Computed properties of La2VMnS6 (Fm-3m)

This crystal was built from La2TiFeS6 (Fm-3m; itself made from La2CoTiO6 by substitution) by replacing Fe by Co, then replacing Co by Mn, then replacing Ti by V.

PBEsol: plane-wave DFT (VASP), gave the structure
MACE-MPA-0: machine-learned potential, relaxed for itself

Computing times, on virtual CPUs of a shared server
Method | k-points | One run
PBEsol (VASP) | 6×6×6 | 3.6 min on 2 CPUs
MACE-MPA-0 | n/a | under 1 s on 1 CPU
One run is the wall time to compute the 10-atom cell from scratch, at fixed geometry with those k-points, plus any analysis of its bands, orbitals and charges, which differs between methods.

A machine-learned potential finds that this structure, once disturbed, distorts and gains at least 198 meV per atom. The density of states is a broadened average over interpolated bands, and can be 20% or more from the value at the Fermi level itself. The formation energy's elemental references include antiferromagnetic fcc Mn and the S8 molecule. Bulk La2VMnS6 was computed with parallel spins. At its relaxed geometry under PBEsol, one antiparallel start ends about 40 meV per magnetic atom lower, so the moment, gap and stability given are not the ground state's.

Method | Formation energy (eV/atom) | Spin moment per atom (μB) | Volume per atom (Å³) | Density of states at E_F (states/eV per atom)
PBEsol | −1.316 | 0.51 | 19.17 | 0.64
MACE-MPA-0 | −1.243 | n/a | 20.75 | n/a

It has no band gap in PBEsol, and the states at the Fermi level are mainly V d and Mn d.

At 0 K, MACE-MPA-0 finds it unstable, with imaginary vibration at the zone centre (down to 151i cm⁻¹).

data_La2VMnS6
_symmetry_space_group_name_H-M 'Fm-3m'
_symmetry_Int_Tables_number 225
_cell_length_a 9.153
_cell_length_b 9.153
_cell_length_c 9.153
_cell_angle_alpha 90
_cell_angle_beta 90
_cell_angle_gamma 90
loop_
_atom_site_label
_atom_site_fract_x
_atom_site_fract_y
_atom_site_fract_z
S1 0 0 0.2512
V1 0 0 0
Mn1 0 0 0.5
La1 0.25 0.25 0.25